Relaxed structures: Sc2Y2AlN5

Hydrostatic pressure was applied to Sc2Y2AlN5. The atoms and the lattice relaxed at each pressure.

Sc2Y2AlN5 (R3m), at 5 GPa, relaxed in PBEsol (VASP):
{"group": "R3m", "cell": {"a": 3.205, "c": 38.975}, "sites": [["Al", "3a", 0, 0, 0.7985], ["N", "3a", 0, 0, 0.1034], ["N", "3a", 0, 0, 0.2982], ["N", "3a", 0, 0, 0.4931], ["N", "3a", 0, 0, 0.7052], ["N", "3a", 0, 0, 0.8997], ["Sc", "3a", 0, 0, 0.4047], ["Sc", "3a", 0, 0, 0.5991], ["Y", "3a", 0, 0, 0.0019], ["Y", "3a", 0, 0, 0.1963]]}

Sc2Y2AlN5 (R3m), at 10 GPa, relaxed in PBEsol (VASP):
{"group": "R3m", "cell": {"a": 3.181, "c": 38.7}, "sites": [["Al", "3a", 0, 0, 0.7985], ["N", "3a", 0, 0, 0.1035], ["N", "3a", 0, 0, 0.2982], ["N", "3a", 0, 0, 0.4929], ["N", "3a", 0, 0, 0.7053], ["N", "3a", 0, 0, 0.8997], ["Sc", "3a", 0, 0, 0.4047], ["Sc", "3a", 0, 0, 0.5991], ["Y", "3a", 0, 0, 0.0019], ["Y", "3a", 0, 0, 0.1963]]}

Sc2Y2AlN5 (R3m), at 15 GPa, relaxed in PBEsol (VASP):
{"group": "R3m", "cell": {"a": 3.159, "c": 38.451}, "sites": [["Al", "3a", 0, 0, 0.7984], ["N", "3a", 0, 0, 0.1036], ["N", "3a", 0, 0, 0.2981], ["N", "3a", 0, 0, 0.4928], ["N", "3a", 0, 0, 0.7054], ["N", "3a", 0, 0, 0.8998], ["Sc", "3a", 0, 0, 0.4048], ["Sc", "3a", 0, 0, 0.5991], ["Y", "3a", 0, 0, 0.0019], ["Y", "3a", 0, 0, 0.1962]]}

Sc2Y2AlN5 (R3m), at 20 GPa, relaxed in PBEsol (VASP):
{"group": "R3m", "cell": {"a": 3.139, "c": 38.224}, "sites": [["Al", "3a", 0, 0, 0.2016], ["N", "3a", 0, 0, 0.1002], ["N", "3a", 0, 0, 0.2945], ["N", "3a", 0, 0, 0.5073], ["N", "3a", 0, 0, 0.7019], ["N", "3a", 0, 0, 0.8964], ["Sc", "3a", 0, 0, 0.4009], ["Sc", "3a", 0, 0, 0.5951], ["Y", "3a", 0, 0, 0.8039], ["Y", "3a", 0, 0, 0.9981]]}
